Ta4GaB (P4/mcc)

The starting structure is a calculated one from the Open Quantum Materials Database.

r2SCAN: meta-GGA DFT (our DFT code), gave the structure
HSE06: hybrid DFT (our DFT code), at the r2SCAN geometry
PBEsol: plane-wave DFT (our DFT code), relaxed for itself

Computing times, on virtual CPUs of a shared AMD EPYC server
Method | k-points | One run
r2SCAN (our DFT code) | 5×5×6 | 51 s on 1 CPU
r2SCAN (GPAW) | 5×5×6 | not given
PBEsol (our DFT code) | 5×5×6 | 31 s on 1 CPU
HSE06 (our DFT code) | 5×5×6 | 60 s on 6 CPUs
HSE12 (our DFT code) | 5×5×6 | 58 s on 6 CPUs
One run is the wall time to compute the 12-atom cell from scratch, at fixed geometry with those k-points, plus any analysis of its bands, orbitals and charges, which differs between methods.

HSE06 tends to make a metal's bands too wide and its moments too large, so a GGA is often nearer to measurement. The density of states is a broadened average over interpolated bands, and can be 20% or more from the value at the Fermi level itself.

Property | Method and value
Formation energy (eV/atom) | r2SCAN gives −0.488, PBEsol gives −0.462
Volume per atom (Å³) | r2SCAN gives 15.16, PBEsol gives 14.93
Bulk modulus (GPa) | PBEsol gives 225
Density of states within 0.4 eV of E_F (states/eV per atom) | r2SCAN gives 0.45, HSE06 gives 0.38, PBEsol gives 0.48
Shear modulus (GPa) | PBEsol gives 142
Debye temperature from elasticity (K) | PBEsol gives 413

It has no band gap in r2SCAN, and the states at the Fermi level are mainly Ta d. It has none in HSE06 or HSE12 either. The machine-learned potential PET-MAD-S 1.6 disagrees on the shear modulus, giving 91 GPa.

At 0 K, PBEsol finds no imaginary vibration at the zone centre, though the machine-learned potential PET-MAD-S 1.6 finds it unstable, with imaginary vibration at the zone centre (down to 151i cm⁻¹).

The crystal is tetragonal (P4/mcc). Its primitive cell in fractional coordinates:
a, b, c = 6.037, 6.037, 4.993 Å; α, β, γ = 90°, 90°, 90°
B 0.5 0.5 0.25
B 0.5 0.5 0.75
Ga 0 0 0.25
Ga 0 0 0.75
Ta 0.1832 0.3599 0
Ta 0.8168 0.6401 0
Ta 0.6401 0.1832 0
Ta 0.3599 0.8168 0
Ta 0.1832 0.6401 0.5
Ta 0.8168 0.3599 0.5
Ta 0.6401 0.8168 0.5
Ta 0.3599 0.1832 0.5